Relaxed structures: W2RuPt

In W2RuPt, every Pt atom was replaced by Al, Ni or Ir. Each began in the structure of W2RuPt, and the atoms and the lattice relaxed within its symmetry.

W2RuPt (I4/mmm), relaxed in vdW-DF3-opt1 (Quantum ESPRESSO):
{"group": "I4/mmm", "cell": {"a": 3.899, "c": 7.843}, "sites": [["Pt", "2b", 0, 0, 0.5], ["Ru", "2a", 0, 0, 0], ["W", "4d", 0, 0.5, 0.25]]}

W2RuPt (I4/mmm), relaxed in LDA (VASP):
{"group": "I4/mmm", "cell": {"a": 3.864, "c": 7.774}, "sites": [["Pt", "2b", 0, 0, 0.5], ["Ru", "2a", 0, 0, 0], ["W", "4d", 0, 0.5, 0.25]]}

W2RuPt (I4/mmm), relaxed in HSE06 (our DFT code):
{"group": "I4/mmm", "cell": {"a": 3.891, "c": 7.812}, "sites": [["Pt", "2b", 0, 0, 0.5], ["Ru", "2a", 0, 0, 0], ["W", "4d", 0, 0.5, 0.25]]}

W2RuPt (I4/mmm), relaxed in optB88-vdW (SIESTA):
{"group": "I4/mmm", "cell": {"a": 3.933, "c": 7.908}, "sites": [["Pt", "2b", 0, 0, 0.5], ["Ru", "2a", 0, 0, 0], ["W", "4d", 0, 0.5, 0.25]]}

W2RuNi (I4/mmm), relaxed in HSE06 (our DFT code):
{"group": "I4/mmm", "cell": {"a": 3.81, "c": 7.587}, "sites": [["Ni", "2b", 0, 0, 0.5], ["Ru", "2a", 0, 0, 0], ["W", "4d", 0, 0.5, 0.25]]}

W2RuIr (I4/mmm), relaxed in PBEsol (our DFT code):
{"group": "I4/mmm", "cell": {"a": 3.898, "c": 7.702}, "sites": [["Ir", "2b", 0, 0, 0.5], ["Ru", "2a", 0, 0, 0], ["W", "4d", 0, 0.5, 0.25]]}

W2RuIr (I4/mmm), relaxed in vdW-DF3-opt1 (Quantum ESPRESSO):
{"group": "I4/mmm", "cell": {"a": 3.911, "c": 7.724}, "sites": [["Ir", "2b", 0, 0, 0.5], ["Ru", "2a", 0, 0, 0], ["W", "4d", 0, 0.5, 0.25]]}

W2RuIr (I4/mmm), relaxed in LDA (VASP):
{"group": "I4/mmm", "cell": {"a": 3.877, "c": 7.672}, "sites": [["Ir", "2b", 0, 0, 0.5], ["Ru", "2a", 0, 0, 0], ["W", "4d", 0, 0.5, 0.25]]}

W2RuIr (I4/mmm), relaxed in r2SCAN+SOC (our DFT code):
{"group": "I4/mmm", "cell": {"a": 3.916, "c": 7.728}, "sites": [["Ir", "2b", 0, 0, 0.5], ["Ru", "2a", 0, 0, 0], ["W", "4d", 0, 0.5, 0.25]]}

W2RuIr (I4/mmm), relaxed in HSE06 (our DFT code):
{"group": "I4/mmm", "cell": {"a": 3.918, "c": 7.631}, "sites": [["Ir", "2b", 0, 0, 0.5], ["Ru", "2a", 0, 0, 0], ["W", "4d", 0, 0.5, 0.25]]}

W2RuIr (I4/mmm), relaxed in optB88-vdW (SIESTA):
{"group": "I4/mmm", "cell": {"a": 3.946, "c": 7.777}, "sites": [["Ir", "2b", 0, 0, 0.5], ["Ru", "2a", 0, 0, 0], ["W", "4d", 0, 0.5, 0.25]]}

W2RuNi (I4/mmm), held on the lattice of W2RuPt, spin-polarized, relaxed in r2SCAN (our DFT code):
{"group": "I4/mmm", "cell": {"a": 3.902, "c": 7.847}, "sites": [["Ni", "2b", 0, 0, 0.5], ["Ru", "2a", 0, 0, 0], ["W", "4d", 0, 0.5, 0.25]]}

W2RuNi (I4/mmm), held on the lattice of W2RuPt, spin-polarized, relaxed in PBEsol (our DFT code):
{"group": "I4/mmm", "cell": {"a": 3.886, "c": 7.813}, "sites": [["Ni", "2b", 0, 0, 0.5], ["Ru", "2a", 0, 0, 0], ["W", "4d", 0, 0.5, 0.25]]}
